Crystal record: VAsBr (P3m1)

The starting structure is that of VSe2 (P-3m1), with Se replaced by equal parts of As and Br in one ordered arrangement.

PBE+D3(BJ): plane-wave DFT (GPAW), gave the structure
HSEsol: hybrid DFT (VASP), at the PBE+D3(BJ) geometry
MS2: meta-GGA DFT (GPAW), at the PBE+D3(BJ) geometry

Computing times, on virtual CPUs of a shared server
Method | k-points | One run
PBE+D3(BJ) (GPAW) | 12×12×6 | 36 s on 8 CPUs
MS2 (GPAW) | 12×12×6 | 4 min on 2 CPUs
HSEsol (VASP) | 7×7×3 | not given
One run is the wall time to compute the 3-atom cell from scratch, at fixed geometry with those k-points, plus any analysis of its bands, orbitals and charges, which differs between methods.

The density of states is a broadened average over interpolated bands, and can be 20% or more from the value at the Fermi level itself. The formation energy's elemental references include the Br2 molecule. The Fermi velocity is from interpolated bands, which at times puts it 10 to 20% too low. Bulk VAsBr was computed with parallel spins. At its relaxed geometry under PBE+D3(BJ), the lower of two antiparallel starts ends within 15 meV per magnetic atom, so the true order is left open.

data_VAsBr
_symmetry_space_group_name_H-M 'P3m1'
_symmetry_Int_Tables_number 156
_cell_length_a 3.347
_cell_length_b 3.347
_cell_length_c 6.029
_cell_angle_alpha 90
_cell_angle_beta 90
_cell_angle_gamma 120
loop_
_atom_site_label
_atom_site_fract_x
_atom_site_fract_y
_atom_site_fract_z
V1 0 0 0.9924
As1 0.6667 0.3333 0.7357
Br1 0.3333 0.6667 0.2719

Formation energy (eV/atom): PBE+D3(BJ) gives −0.354
Spin moment per atom (μB): PBE+D3(BJ) gives 0.26, HSEsol gives 0.33, MS2 gives 0.34
Volume per atom (Å³): PBE+D3(BJ) gives 19.50
Density of states at E_F (states/eV per atom): PBE+D3(BJ) gives 0.71, MS2 gives 0.36
Mean Fermi velocity (10⁵ m/s): PBE+D3(BJ) gives 2.1, MS2 gives 1.4

It has no band gap in PBE+D3(BJ), and the states at the Fermi level are mainly V d. All-electron LDA (VWN) in the program FLEUR disagrees on the density of states at E_F, giving 1.06 states/eV per atom.